Relaxed structures: Cu2ZnSiS4

Biaxial strain was applied to Cu2ZnSiS4 in the (001) plane. Positive strain is tensile. Indices refer to the conventional cell of the ordered crystal (Pmn21). The atoms and the rest of the lattice relaxed, so that the only stress is the imposed one.

Cu2ZnSiS4 (Pmn21), relaxed in PBEsol (GPAW):
{"group": "Pmn2_1", "cell": {"a": 7.284, "b": 6.373, "c": 6.089}, "sites": [["Cu", "4b", 0.2479, 0.3275, 0.4928], ["S", "2a", 0, 0.1479, 0.6197], ["S", "2a", 0, 0.819, 0.1494], ["S", "4b", 0.2388, 0.664, 0.6224], ["Si", "2a", 0, 0.8299, 0.5033], ["Zn", "2a", 0, 0.1521, 0.0022]]}

Cu2ZnSiS4 (Pmn21), -1.2% biaxial strain in the (001) plane, relaxed in PBEsol (GPAW):
{"group": "Pmn2_1", "cell": {"a": 7.197, "b": 6.296, "c": 6.137}, "sites": [["Cu", "4b", 0.2485, 0.3275, 0.4898], ["S", "2a", 0, 0.1495, 0.6216], ["S", "2a", 0, 0.8185, 0.1527], ["S", "4b", 0.2398, 0.6636, 0.624], ["Si", "2a", 0, 0.8304, 0.5032], ["Zn", "2a", 0, 0.1512, 0.0001]]}

Cu2ZnSiS4 (Pmn21), -2.4% biaxial strain in the (001) plane, relaxed in PBEsol (GPAW):
{"group": "Pmn2_1", "cell": {"a": 7.109, "b": 6.22, "c": 6.188}, "sites": [["Cu", "4b", 0.2494, 0.3274, 0.4865], ["S", "2a", 0, 0.1513, 0.6235], ["S", "2a", 0, 0.818, 0.1565], ["S", "4b", 0.2409, 0.6633, 0.6255], ["Si", "2a", 0, 0.8308, 0.5033], ["Zn", "2a", 0, 0.1497, 0.9976]]}

Cu2ZnSiS4 (Pmn21), -3.6% biaxial strain in the (001) plane, relaxed in PBEsol (GPAW):
{"group": "Pmn2_1", "cell": {"a": 7.022, "b": 6.143, "c": 6.243}, "sites": [["Cu", "4b", 0.2494, 0.6729, 0.9831], ["S", "2a", 0, 0.1535, 0.6254], ["S", "2a", 0, 0.8174, 0.1609], ["S", "4b", 0.2421, 0.663, 0.627], ["Si", "2a", 0, 0.8314, 0.5037], ["Zn", "2a", 0, 0.1479, 0.9949]]}

Cu2ZnSiS4 (Pmn21), -3.6% biaxial strain in the (001) plane, other dimensions held, relaxed in PBEsol (GPAW):
{"group": "Pmn2_1", "cell": {"a": 7.022, "b": 6.143, "c": 6.089}, "sites": [["Cu", "4b", 0.2491, 0.3264, 0.486], ["S", "2a", 0, 0.1522, 0.6247], ["S", "2a", 0, 0.8177, 0.1554], ["S", "4b", 0.2419, 0.6619, 0.6254], ["Si", "2a", 0, 0.8305, 0.5039], ["Zn", "2a", 0, 0.15, 0.9982]]}
